Crystal record: Pb2CSn (P-4m2)

This crystal was built from Si2GeSn (P-4m2; itself made from Si by substitution) by replacing Si by Pb, then replacing Ge by C.

Structure relaxed by PBEsol in the program VASP. Relaxed separately: the machine-learned potential PET-OMAD-S.

Computing times, on virtual CPUs of a shared Intel Xeon server
Method | k-points | One run
PBEsol (VASP) | 8×8×5 | 53 s on 1 CPU
PET-OMAD-S | n/a | under 1 s on 1 CPU
One run is the wall time to compute the 4-atom cell from scratch, at fixed geometry with those k-points, plus any analysis of its bands, orbitals and charges, which differs between methods.

The cell's proportions changed by 61% as it relaxed. A machine-learned potential finds that this structure, once disturbed, distorts and gains at least 24 meV per atom. The formation energy's elemental references include diamond-cubic C. The density of states is a broadened average over interpolated bands, and can be 20% or more from the value at the Fermi level itself.

The crystal is tetragonal (P-4m2). Its primitive cell in fractional coordinates:
a, b, c = 3.582, 3.582, 8.18 Å; α, β, γ = 90°, 90°, 90°
Pb 0.5 0 0.3287
Pb 0 0.5 0.6713
C 0.5 0.5 0.5
Sn 0 0 0

Property | PBEsol | PET-OMAD-S
Formation energy (eV/atom) | 0.920 | 0.925
Volume per atom (Å³) | 26.24 | 26.15
Density of states within 0.4 eV of E_F (states/eV per atom) | 0.54 | n/a

It has no band gap in PBEsol, and the states at the Fermi level are mainly Sn p, Pb p and C p.

At 0 K, local-orbital LDA in the program CP2K finds it unstable against strain. In PBEsol it is unstable against its elements.